Relaxed structures: TaCo2

The amount of Ga in TaCo2 was varied, by putting it in place of one Co atom (site 2 of 2) in cells of 36 and 12 atoms. In each cell the atoms and the lattice relaxed.

Ga substituting for Co (site 2 of 2) in TaCo2 (P63/mmc), 4.17% Ga, spin-polarized, relaxed in r2SCAN:
{"group": "Amm2", "cell": {"a": 7.827, "b": 14.34, "c": 8.313}, "sites": [["Co", "2b", 0.5, 0, 0.5049], ["Co", "4c", 0.2519, 0, 0.3373], ["Co", "4d", 0, 0.0828, 0.9137], ["Co", "4d", 0, 0.0854, 0.4218], ["Co", "4d", 0, 0.1672, 0.6629], ["Co", "4d", 0, 0.2485, 0.4182], ["Co", "4e", 0.5, 0.0816, 0.749], ["Co", "4e", 0.5, 0.0851, 0.2492], ["Co", "4e", 0.5, 0.166, 0.005], ["Co", "4e", 0.5, 0.2493, 0.2489], ["Co", "8f", 0.2502, 0.1669, 0.8313], ["Ga", "2a", 0, 0, 0.1642], ["Ta", "4c", 0.1924, 0, 0.6674], ["Ta", "4c", 0.3117, 0, 0.9987], ["Ta", "8f", 0.1923, 0.1671, 0.1667], ["Ta", "8f", 0.3102, 0.167, 0.4987]]}

Ga substituting for Co (site 2 of 2) in TaCo2 (P63/mmc), 4.17% Ga, spin-polarized, relaxed in PBEsol:
{"group": "Amm2", "cell": {"a": 7.693, "b": 14.162, "c": 8.128}, "sites": [["Co", "2a", 0, 0, 0.1664], ["Co", "4c", 0.2469, 0, 0.3303], ["Co", "4d", 0, 0.083, 0.9173], ["Co", "4d", 0, 0.0831, 0.4195], ["Co", "4d", 0, 0.1658, 0.6667], ["Co", "4d", 0, 0.249, 0.4177], ["Co", "4e", 0.5, 0.0837, 0.7504], ["Co", "4e", 0.5, 0.0853, 0.2453], ["Co", "4e", 0.5, 0.1665, 0.0002], ["Co", "4e", 0.5, 0.2498, 0.7477], ["Co", "8f", 0.2498, 0.1675, 0.8334], ["Ga", "2b", 0.5, 0, 0.5008], ["Ta", "4c", 0.1823, 0, 0.6659], ["Ta", "4c", 0.3163, 0, 0.9961], ["Ta", "8f", 0.1827, 0.1633, 0.1691], ["Ta", "8f", 0.3128, 0.1722, 0.5022]]}

Ga substituting for Co (site 2 of 2) in TaCo2 (P63/mmc), 4.17% Ga, spin-polarized, relaxed in HSE06 (doubtful):
{"group": "Amm2", "cell": {"a": 7.887, "b": 14.744, "c": 8.415}, "sites": [["Co", "2a", 0, 0, 0.1625], ["Co", "4c", 0.2497, 0, 0.3255], ["Co", "4d", 0, 0.0819, 0.9211], ["Co", "4d", 0, 0.0844, 0.4201], ["Co", "4d", 0, 0.1662, 0.6582], ["Co", "4d", 0, 0.2483, 0.9118], ["Co", "4e", 0.5, 0.083, 0.2502], ["Co", "4e", 0.5, 0.0866, 0.756], ["Co", "4e", 0.5, 0.1727, 0.004], ["Co", "4e", 0.5, 0.2419, 0.2468], ["Co", "8f", 0.2523, 0.1681, 0.8313], ["Ga", "2b", 0.5, 0, 0.511], ["Ta", "4c", 0.1886, 0, 0.6709], ["Ta", "4c", 0.3107, 0, 0.9959], ["Ta", "8f", 0.1926, 0.1669, 0.1661], ["Ta", "8f", 0.3064, 0.1626, 0.504]]}

Ga substituting for Co (site 2 of 2) in TaCo2 (P63/mmc), 12.5% Ga, spin-polarized, relaxed in r2SCAN:
12
Lattice="4.7736 0 0 -2.3868 4.2105 0 0 0 7.8533" pbc="T T T"
Ta 0 2.821 0.437
Co 1.205 0.701 1.963
Co 3.569 0.701 1.963
Ga 2.387 2.776 1.963
Ta 0 2.821 3.489
Co 0 0.009 3.955
Ta 2.387 1.379 4.42
Co 0 1.455 5.89
Co -1.177 3.501 5.89
Co 1.177 3.501 5.89
Ta 2.387 1.379 7.36
Co 0 0.009 7.825

Ga substituting for Co (site 2 of 2) in TaCo2 (P63/mmc), 12.5% Ga, spin-polarized, relaxed in PBEsol:
12
Lattice="4.7592 0 0 -2.3796 4.069 0 0 0 7.7409" pbc="T T T"
Ta 0 2.704 0.448
Co 1.193 0.725 1.935
Co 3.567 0.725 1.935
Ga 2.38 2.727 1.935
Ta 0 2.704 3.422
Co 0 0.014 3.906
Ta 2.38 1.33 4.392
Co 0 1.348 5.806
Co -1.191 3.362 5.806
Co 1.191 3.362 5.806
Ta 2.38 1.33 7.219
Co 0 0.014 7.706

Ga substituting for Co (site 2 of 2) in TaCo2 (P63/mmc), 12.5% Ga, spin-polarized, relaxed in HSE06 (doubtful):
12
Lattice="4.8653 0 0 -2.4327 4.3201 0 0 0 7.8588" pbc="T T T"
Ta 0 2.915 0.448
Co 1.214 0.717 1.965
Co 3.652 0.717 1.965
Ga 2.433 2.828 1.965
Ta 0 2.915 3.482
Co 0 0.051 3.947
Ta 2.433 1.381 4.405
Co 0 1.511 5.894
Co -1.217 3.566 5.894
Co 1.217 3.566 5.894
Ta 2.433 1.381 7.383
Co 0 0.051 7.841
